Relaxed structures: CdZnSeTe

In CdZnSeTe, one Se atom in 8 (site 2 of 2) was replaced by P, Sb or Bi. All runs used one cell of 32 atoms, in which the atoms and the lattice relaxed.

CdZnSeTe (I212121), relaxed in r2SCAN (our DFT code):
{"group": "I2_12_12_1", "cell": {"a": 6.086, "b": 6.087, "c": 24.685}, "sites": [["Cd", "4a", 0.2193, 0, 0.25], ["Cd", "4b", 0.25, 0.0123, 0.5], ["Se", "4c", 0, 0.25, 0.3199], ["Se", "4c", 0, 0.25, 0.5672], ["Te", "4c", 0, 0.25, 0.0692], ["Te", "4c", 0, 0.25, 0.8158], ["Zn", "8d", 0.2419, 0.4785, 0.6251]]}

CdZnSeTe (I212121), relaxed in PBEsol (our DFT code):
{"group": "I2_12_12_1", "cell": {"a": 6.042, "b": 6.043, "c": 24.431}, "sites": [["Cd", "4a", 0.239, 0, 0.75], ["Cd", "4b", 0.25, 0.0306, 0], ["Se", "4c", 0, 0.25, 0.6832], ["Se", "4c", 0, 0.25, 0.9302], ["Te", "4c", 0, 0.25, 0.1806], ["Te", "4c", 0, 0.25, 0.4343], ["Zn", "8d", 0.2282, 0.4915, 0.6249]]}

CdZnSeTe (I212121), relaxed in r2SCAN+D4 (our DFT code):
{"group": "I2_12_12_1", "cell": {"a": 6.06, "b": 6.061, "c": 24.595}, "sites": [["Cd", "4a", 0.2186, 0.5, 0.25], ["Cd", "4b", 0.25, 0.4876, 0], ["Se", "4c", 0, 0.25, 0.1799], ["Se", "4c", 0, 0.25, 0.9329], ["Te", "4c", 0, 0.25, 0.4308], ["Te", "4c", 0, 0.25, 0.6843], ["Zn", "8d", 0.2417, 0.0214, 0.8749]]}

CdZnSeTe (started in I212121), relaxed in LDA (CP2K):
{"group": "C2", "cell": {"a": 8.483, "b": 24.274, "c": 5.998, "beta": 134.99}, "sites": [["Cd", "4c", 0.2181, 0.75, 0.968], ["Cd", "4c", 0.2499, 0, 0.988], ["Se", "2a", 0, 0.4331, 0], ["Se", "2a", 0, 0.6798, 0], ["Se", "2b", 0, 0.067, 0.5], ["Se", "2b", 0, 0.8202, 0.5], ["Te", "2a", 0, 0.1843, 0], ["Te", "2a", 0, 0.9305, 0], ["Te", "2b", 0, 0.3156, 0.5], ["Te", "2b", 0, 0.5695, 0.5], ["Zn", "4c", 0.2411, 0.3749, 0.4698], ["Zn", "4c", 0.2413, 0.1251, 0.5126]]}

P substituting for Se (site 2 of 2) in CdZnSeTe (I212121), 1 in 8, relaxed in r2SCAN (our DFT code):
32
Lattice="-6.0221 6.0256 0 -6.0545 -6.058 0 3.0272 3.029 12.407" pbc="T T T"
Te -9.05 -1.534 1.62
Te -3.035 -1.519 1.62
Se -6.03 -4.539 1.716
Se -6.055 1.485 1.716
Zn -7.414 -2.996 3.089
Zn -4.671 -0.058 3.089
Zn -7.409 3.056 3.093
Zn -4.643 5.974 3.093
Se -6.042 -1.527 4.532
Te -9.053 1.486 4.488
Te -3.015 1.502 4.476
Se -6.026 4.515 4.541
Cd -4.617 -3.036 6.216
Cd -7.467 -0.017 6.216
Cd -1.44 0.002 6.218
Cd -4.59 3.003 6.218
Te -3.02 -1.528 7.927
Se -6.037 1.499 7.881
Se 0.007 1.506 7.881
Te -3.01 4.532 7.927
Zn -4.651 0.04 9.317
Zn -1.379 2.965 9.317
Zn -7.32 3.032 9.388
Zn -4.732 5.999 9.388
P -6.026 4.515 10.639
Se 0.012 4.531 10.679
Te -2.999 7.544 10.724
Te -3.015 1.502 10.811
Cd -1.398 -0.291 12.355
Cd 1.543 3.192 12.398
Cd -4.632 3.296 12.355
Cd -1.518 5.87 12.398

P substituting for Se (site 2 of 2) in CdZnSeTe (I212121), 1 in 8, relaxed in PBEsol (our DFT code):
32
Lattice="-5.975 5.9797 0 -6.0098 -6.0144 0 3.0049 3.0072 12.284" pbc="T T T"
Te -8.981 -1.525 1.599
Te -3.013 -1.508 1.599
Se -5.983 -4.506 1.693
Se -6.011 1.472 1.693
Zn -7.356 -2.974 3.059
Zn -4.637 -0.06 3.059
Zn -7.35 3.036 3.063
Zn -4.608 5.925 3.063
Te -8.984 1.473 4.436
Te -2.992 1.491 4.427
Se -5.997 -1.517 4.495
Se -5.979 4.48 4.507
Cd -4.575 -3.013 6.155
Cd -7.419 -0.02 6.155
Cd -1.439 0.001 6.159
Cd -4.545 2.98 6.159
Se -5.992 1.486 7.793
Se 0.008 1.495 7.793
Te -2.997 -1.52 7.857
Te -2.987 4.501 7.857
Zn -4.615 0.043 9.228
Zn -1.369 2.938 9.228
Zn -7.262 3.001 9.294
Zn -4.697 5.96 9.294
P -5.979 4.48 10.535
Se 0.013 4.498 10.576
Te -2.974 7.488 10.615
Te -2.992 1.491 10.712
Cd -1.388 -0.287 12.23
Cd -4.596 3.268 12.23
Cd 1.533 3.169 12.276
Cd -1.507 5.827 12.276

P substituting for Se (site 2 of 2) in CdZnSeTe (I212121), 1 in 8, relaxed in r2SCAN+D4 (our DFT code):
32
Lattice="-5.9943 5.9984 0 -6.0273 -6.0314 0 3.0137 3.0157 12.3645" pbc="T T T"
Te -9.008 -1.528 1.611
Te -3.022 -1.513 1.611
Se -6.002 -4.518 1.712
Se -6.028 1.478 1.712
Zn -7.381 -2.981 3.078
Zn -4.649 -0.06 3.078
Zn -7.376 3.044 3.082
Zn -4.62 5.945 3.082
Se -6.015 -1.52 4.517
Te -9.012 1.479 4.471
Te -3.001 1.495 4.459
Se -5.998 4.495 4.526
Cd -4.597 -3.022 6.195
Cd -7.433 -0.018 6.195
Cd -1.434 0.002 6.197
Cd -4.569 2.989 6.197
Te -3.006 -1.521 7.902
Se -6.009 1.491 7.853
Se 0.007 1.5 7.853
Te -2.996 4.512 7.902
Zn -4.628 0.042 9.287
Zn -1.375 2.949 9.287
Zn -7.287 3.014 9.354
Zn -4.71 5.976 9.354
P -5.998 4.495 10.598
Se 0.012 4.511 10.64
Te -2.985 7.51 10.688
Te -3.001 1.495 10.78
Cd -1.392 -0.295 12.312
Cd -4.611 3.286 12.312
Cd 1.537 3.183 12.356
Cd -1.512 5.839 12.356

P substituting for Se (site 2 of 2) in CdZnSeTe (I212121), 1 in 8, relaxed in LDA (CP2K):
32
Lattice="-5.9307 5.9378 0 -5.9652 -5.9722 0 2.9826 2.9861 12.2054" pbc="T T T"
Te -8.915 -1.514 1.588
Te -2.99 -1.498 1.588
Se -5.937 -4.476 1.69
Se -5.968 1.464 1.69
Zn -7.303 -2.952 3.036
Zn -4.602 -0.06 3.036
Zn -7.298 3.016 3.045
Zn -4.572 5.882 3.045
Te -8.918 1.463 4.407
Te -2.97 1.48 4.394
Se -5.952 -1.506 4.46
Se -5.935 4.449 4.476
Cd -4.548 -2.991 6.115
Cd -7.357 -0.021 6.115
Cd -1.423 0.002 6.119
Cd -4.516 2.958 6.119
Se -5.945 1.473 7.748
Se 0.005 1.487 7.748
Te -2.975 -1.509 7.808
Te -2.965 4.47 7.808
Zn -4.576 0.044 9.173
Zn -1.364 2.917 9.173
Zn -7.213 2.975 9.229
Zn -4.657 5.924 9.229
P -5.935 4.449 10.452
Se 0.013 4.466 10.502
Te -2.952 7.435 10.547
Te -2.97 1.48 10.65
Cd -1.374 -0.293 12.155
Cd 1.521 3.153 12.197
Cd -4.565 3.253 12.155
Cd -1.496 5.779 12.197

Sb substituting for Se (site 2 of 2) in CdZnSeTe (I212121), 1 in 8, relaxed in r2SCAN (our DFT code):
32
Lattice="-6.0313 6.0439 0 -6.0899 -6.1026 0 3.045 3.0513 12.5531" pbc="T T T"
Cd -4.557 -3.255 0.124
Cd -7.579 0.159 0.124
Te -9.115 -1.6 1.681
Te -3.021 -1.495 1.681
Se -6.119 -4.608 1.787
Se -6.017 1.513 1.787
Zn -7.492 -3.059 3.163
Zn -4.644 -0.036 3.163
Zn -7.423 3.063 3.156
Zn -4.654 5.989 3.156
Se -6.068 -1.548 4.516
Te -9.084 1.474 4.523
Te -3.023 1.504 4.596
Se -6.039 4.526 4.617
Cd -4.656 -3.028 6.213
Cd -7.48 -0.067 6.213
Cd -1.434 -0.012 6.314
Cd -4.612 3.019 6.314
Se -6.051 1.424 7.914
Se 0.005 1.584 7.914
Te -3.071 -1.554 7.975
Te -2.975 4.562 7.975
Zn -7.457 2.878 9.326
Zn -4.621 6.173 9.326
Zn -4.67 0.009 9.424
Zn -1.376 2.998 9.424
Sb -6.039 4.526 10.757
Se 0.022 4.555 10.804
Te -3.023 1.504 10.921
Te -2.994 7.577 10.872
Cd 1.542 3.221 12.545
Cd -1.498 5.889 12.545

Sb substituting for Se (site 2 of 2) in CdZnSeTe (I212121), 1 in 8, relaxed in PBEsol (our DFT code):
32
Lattice="-5.9822 5.9959 0 -6.0435 -6.0572 0 3.0218 3.0286 12.4333" pbc="T T T"
Cd -4.518 -3.235 0.122
Cd -7.523 0.16 0.122
Te -9.044 -1.588 1.66
Te -2.997 -1.486 1.66
Se -6.072 -4.577 1.766
Se -5.969 1.502 1.766
Zn -7.433 -3.037 3.131
Zn -4.608 -0.038 3.131
Zn -7.362 3.04 3.128
Zn -4.618 5.939 3.128
Se -6.021 -1.537 4.476
Te -9.012 1.461 4.476
Te -2.999 1.491 4.549
Se -5.99 4.489 4.584
Cd -4.613 -3.001 6.153
Cd -7.428 -0.073 6.153
Cd -1.43 -0.013 6.257
Cd -4.567 2.996 6.257
Se -6 1.406 7.828
Se 0.003 1.577 7.828
Te -3.046 -1.545 7.907
Te -2.952 4.528 7.907
Zn -7.396 2.843 9.233
Zn -4.583 6.136 9.233
Zn -4.631 0.012 9.34
Zn -1.367 2.97 9.34
Sb -5.99 4.489 10.644
Se 0.023 4.52 10.703
Te -2.999 1.491 10.827
Te -2.968 7.518 10.772
Cd 1.53 3.196 12.424
Cd -1.484 5.844 12.424

Sb substituting for Se (site 2 of 2) in CdZnSeTe (I212121), 1 in 8, relaxed in r2SCAN+D4 (our DFT code):
32
Lattice="-6.0026 6.0158 0 -6.0622 -6.0754 0 3.0311 3.0377 12.5117" pbc="T T T"
Cd -4.535 -3.246 0.124
Cd -7.545 0.164 0.124
Te -9.073 -1.594 1.672
Te -3.007 -1.488 1.672
Se -6.092 -4.589 1.784
Se -5.988 1.507 1.784
Zn -7.389 3.051 3.145
Zn -4.631 5.958 3.145
Zn -7.459 -3.045 3.152
Zn -4.621 -0.037 3.152
Se -6.04 -1.541 4.499
Te -9.041 1.467 4.506
Te -3.009 1.496 4.581
Se -6.01 4.504 4.603
Cd -4.635 -3.013 6.191
Cd -7.445 -0.069 6.191
Cd -1.426 -0.013 6.296
Cd -4.591 3.006 6.296
Se -6.022 1.414 7.887
Se 0.004 1.579 7.887
Te -3.057 -1.548 7.951
Te -2.961 4.541 7.951
Zn -7.422 2.86 9.294
Zn -4.599 6.149 9.294
Zn -4.646 0.011 9.396
Zn -1.371 2.982 9.396
Sb -6.01 4.504 10.717
Se 0.022 4.534 10.765
Te -2.979 7.542 10.838
Te -3.009 1.496 10.89
Cd 1.536 3.212 12.502
Cd -1.491 5.857 12.502

Sb substituting for Se (site 2 of 2) in CdZnSeTe (I212121), 1 in 8, relaxed in LDA (CP2K):
32
Lattice="-5.942 5.9557 0 -6.0008 -6.0145 0 3.0004 3.0072 12.3439" pbc="T T T"
Cd -4.486 -3.22 0.117
Cd -7.472 0.169 0.117
Te -8.98 -1.575 1.647
Te -2.977 -1.476 1.647
Se -6.028 -4.544 1.76
Se -5.93 1.493 1.76
Zn -7.382 -3.012 3.108
Zn -4.576 -0.04 3.108
Zn -7.314 3.022 3.105
Zn -4.585 5.896 3.105
Se -5.979 -1.526 4.44
Te -8.95 1.452 4.442
Te -2.978 1.482 4.512
Se -5.949 4.459 4.547
Cd -4.587 -2.982 6.11
Cd -7.37 -0.069 6.11
Cd -1.417 -0.012 6.211
Cd -4.539 2.976 6.211
Se -5.958 1.399 7.778
Se 0.001 1.564 7.778
Te -3.025 -1.535 7.853
Te -2.932 4.498 7.853
Zn -7.346 2.827 9.17
Zn -4.553 6.091 9.17
Zn -4.596 0.015 9.274
Zn -1.36 2.948 9.274
Sb -5.949 4.459 10.564
Se 0.022 4.489 10.619
Te -2.949 7.467 10.692
Te -2.978 1.482 10.75
Cd 1.52 3.18 12.334
Cd -1.476 5.797 12.334

Bi substituting for Se (site 2 of 2) in CdZnSeTe (I212121), 1 in 8, spin-polarized, relaxed in r2SCAN (our DFT code):
32
Lattice="-6.0335 6.049 0 -6.1006 -6.1162 0 3.0503 3.0581 12.5883" pbc="T T T"
Cd -4.588 -3.248 0.166
Cd -7.563 0.14 0.166
Te -9.132 -1.615 1.696
Te -3.019 -1.494 1.696
Se -6.143 -4.628 1.808
Se -6.008 1.52 1.808
Zn -7.514 -3.077 3.179
Zn -4.637 -0.032 3.179
Zn -7.428 3.063 3.174
Zn -4.656 5.994 3.174
Se -6.075 -1.554 4.508
Te -9.092 1.47 4.536
Te -3.025 1.504 4.626
Se -6.042 4.528 4.636
Cd -4.668 -3.023 6.212
Cd -7.483 -0.086 6.212
Cd -1.431 -0.015 6.337
Cd -4.62 3.023 6.337
Se -6.052 1.4 7.92
Se 0.002 1.608 7.92
Te -3.083 -1.559 7.985
Te -2.967 4.567 7.985
Zn -7.506 2.824 9.298
Zn -4.578 6.233 9.298
Zn -4.673 0.003 9.456
Zn -1.378 3.005 9.456
Bi -6.042 4.528 10.765
Se 0.025 4.562 10.835
Te -2.992 7.586 10.914
Te -3.025 1.504 10.955
Cd 1.539 3.232 12.586
Cd -1.489 5.892 12.586

Bi substituting for Se (site 2 of 2) in CdZnSeTe (I212121), 1 in 8, spin-polarized, relaxed in PBEsol (our DFT code):
32
Lattice="-5.9826 6.0015 0 -6.0531 -6.0721 0 3.0266 3.0361 12.4682" pbc="T T T"
Cd -4.543 -3.23 0.163
Cd -7.51 0.141 0.163
Te -9.06 -1.604 1.676
Te -2.994 -1.485 1.676
Se -6.092 -4.597 1.786
Se -5.961 1.508 1.786
Zn -7.454 -3.057 3.147
Zn -4.599 -0.032 3.147
Zn -7.365 3.04 3.146
Zn -4.618 5.944 3.146
Se -6.027 -1.545 4.464
Te -9.018 1.456 4.49
Te -3 1.492 4.58
Se -5.991 4.492 4.604
Cd -4.624 -2.994 6.151
Cd -7.429 -0.095 6.151
Cd -1.427 -0.017 6.282
Cd -4.574 3 6.282
Se -5.998 1.378 7.833
Se -0.003 1.605 7.833
Te -3.056 -1.552 7.919
Te -2.944 4.535 7.919
Zn -7.442 2.782 9.205
Zn -4.541 6.202 9.205
Zn -4.63 0.005 9.373
Zn -1.37 2.979 9.373
Bi -5.991 4.492 10.643
Se 0.026 4.528 10.736
Te -2.965 7.528 10.817
Te -3 1.492 10.862
Cd 1.528 3.209 12.466
Cd -1.475 5.846 12.466

Bi substituting for Se (site 2 of 2) in CdZnSeTe (I212121), 1 in 8, spin-polarized, relaxed in r2SCAN+D4 (our DFT code):
32
Lattice="-6.005 6.0213 0 -6.0719 -6.0883 0 3.0359 3.0441 12.5475" pbc="T T T"
Cd -4.564 -3.239 0.164
Cd -7.529 0.144 0.164
Te -9.09 -1.608 1.687
Te -3.004 -1.486 1.687
Se -6.114 -4.608 1.805
Se -5.98 1.514 1.805
Zn -7.481 -3.062 3.169
Zn -4.613 -0.032 3.169
Zn -7.393 3.052 3.164
Zn -4.633 5.964 3.164
Se -6.047 -1.547 4.49
Te -9.049 1.463 4.519
Te -3.011 1.497 4.612
Se -6.013 4.508 4.622
Cd -4.646 -3.007 6.19
Cd -7.447 -0.088 6.19
Cd -1.423 -0.016 6.319
Cd -4.599 3.01 6.319
Se -6.022 1.39 7.894
Se 0.001 1.604 7.894
Te -3.069 -1.553 7.962
Te -2.953 4.547 7.962
Zn -7.471 2.806 9.265
Zn -4.556 6.21 9.265
Zn -4.648 0.005 9.429
Zn -1.373 2.989 9.429
Bi -6.013 4.508 10.724
Se 0.025 4.541 10.798
Te -3.011 1.497 10.925
Te -2.977 7.552 10.882
Cd 1.533 3.223 12.545
Cd -1.483 5.859 12.545

Bi substituting for Se (site 2 of 2) in CdZnSeTe (I212121), 1 in 8, spin-polarized, relaxed in LDA (CP2K):
32
Lattice="-5.9433 5.9601 0 -6.0105 -6.0274 0 3.0053 3.0137 12.375" pbc="T T T"
Cd -4.513 -3.212 0.155
Cd -7.457 0.148 0.155
Te -8.997 -1.59 1.661
Te -2.974 -1.474 1.661
Se -6.049 -4.563 1.778
Se -5.922 1.498 1.778
Zn -7.403 -3.03 3.122
Zn -4.568 -0.034 3.122
Zn -7.318 3.022 3.121
Zn -4.586 5.901 3.121
Se -5.985 -1.532 4.429
Te -8.957 1.448 4.454
Te -2.98 1.482 4.541
Se -5.952 4.462 4.565
Cd -4.599 -2.976 6.108
Cd -7.371 -0.088 6.108
Cd -1.414 -0.016 6.233
Cd -4.546 2.979 6.233
Se -5.959 1.377 7.783
Se -0.001 1.586 7.783
Te -3.037 -1.539 7.863
Te -2.923 4.503 7.863
Zn -7.389 2.778 9.145
Zn -4.514 6.146 9.145
Zn -4.6 0.009 9.302
Zn -1.36 2.954 9.302
Bi -5.952 4.462 10.568
Se 0.025 4.495 10.648
Te -2.946 7.475 10.732
Te -2.98 1.482 10.778
Cd 1.519 3.19 12.371
Cd -1.468 5.8 12.371
